CsKBi2O5 (P1)

CsKBi2O5 was built from Cs2Bi2O5 (P1) by replacing 50% of the Cs by K in an ordered pattern.

Method
PBEsol: plane-wave DFT (our DFT code), gave the structure
HSE06: hybrid DFT (our DFT code), at the PBEsol geometry
DD-RSH-CAM: dielectric-dependent hybrid DFT (VASP), at the PBEsol geometry

Computing times, on virtual CPUs of a shared AMD EPYC server
Method | k-points | One run
PBEsol (our DFT code) | 5×5×4 | 71 s on 1 CPU
DD-RSH-CAM (VASP) | 3×3×2 | not given
HSE06 (our DFT code) | 3×3×2 | 48 s on 1 CPU
One run is the wall time to compute the 9-atom cell from scratch, at fixed geometry with those k-points, plus any analysis of its bands, orbitals and charges, which differs between methods. One run of DD-RSH-CAM (VASP) leaves out the run for its permittivity.

The DD-RSH-CAM k-mesh misses a band edge, which was reached by a step of 0.20 eV along the PBEsol bands. Spin-orbit coupling is left out of the properties listed below, though the crystal holds Bi. DD-RSH-CAM is a range-separated dielectric-dependent hybrid on PBE, with full exact exchange at short range and a share 1/ε∞ at long range. Its range is here the published mean, and isn't fitted. By the cell's electronic permittivity in r2SCAN, 1/ε∞ is 23.9%.

Properties
Band gap (eV): PBEsol gives 1.37, HSE06 gives 2.30, DD-RSH-CAM gives 3.38
Formation energy (eV/atom): PBEsol gives −1.254
Volume per atom (Å³): PBEsol gives 22.56
Mean static permittivity: PBEsol gives 11.9

In PBEsol the gap is nearly direct; the valence edge is mainly O p; the conduction edge is mainly O p and Bi s. r2SCAN in our DFT code has no result, as its relaxation didn't settle in 14 steps. The machine-learned potential MACE-MPA-0 has no result, as it relaxes the crystal to another structure.

Stability
At 0 K, PBEsol finds no imaginary vibration at the zone centre.

Structure
data_CsKBi2O5
_symmetry_space_group_name_H-M 'P1'
_symmetry_Int_Tables_number 1
_cell_length_a 5.87
_cell_length_b 6.563
_cell_length_c 6.579
_cell_angle_alpha 115.91
_cell_angle_beta 113.61
_cell_angle_gamma 91.11
loop_
_atom_site_label
_atom_site_fract_x
_atom_site_fract_y
_atom_site_fract_z
O1 0.6459 0.1291 0.6756
O2 0.5854 0.5659 0.7379
O3 0.0777 0.1406 0.5189
O4 0.6415 0.328 0.2368
O5 0.1249 0.5956 0.867
K1 0.9104 0.9824 0.0064
Cs1 0.1976 0.6826 0.3969
Bi1 0.4248 0.3709 0.8565
Bi2 0.7992 0.3382 0.5784